Computed properties of Li2H2PCl (Amm2)

The starting structure is that of NaOH (Cmcm), with O replaced by equal parts of P and Cl and Na replaced by Li in one ordered arrangement.

Method
Structure relaxed by PBE+D3(BJ) in the program VASP.

Computing times, on virtual CPUs of a shared server
Method | k-points | One run
PBE+D3(BJ) (VASP) | 11×11×11 | 3.6 min on 1 CPU
r2SCAN+D3(BJ) (VASP) | 11×11×11 | 7.2 min on 2 CPUs
One run is the wall time to compute the 6-atom cell from scratch, at fixed geometry with those k-points, plus any analysis of its bands, orbitals and charges, which differs between methods.

A machine-learned potential finds that this structure, once disturbed, distorts and gains at least 97 meV per atom. The density of states is a broadened average over interpolated bands, and can be 20% or more from the value at the Fermi level itself. The formation energy's elemental references include orthorhombic P.

Structure
The crystal is orthorhombic (Amm2). Its primitive cell in extended XYZ format, in Å:
6
Lattice="3.4509 0 0 0 1.8689 6.4397 0 -1.8689 6.4397" pbc="T T T"
H 0 0 0.012
H 1.725 0 11.557
Li 0 0 8.81
Li 1.725 0 4.578
P 0 0 11.476
Cl 1.725 0 2.204

Properties
Formation energy (eV/atom): PBE+D3(BJ) gives −0.675
Volume per atom (Å³): PBE+D3(BJ) gives 13.84
Density of states at E_F (states/eV per atom): PBE+D3(BJ) gives 0.09

It has no band gap in PBE+D3(BJ), and the states at the Fermi level are mainly P p.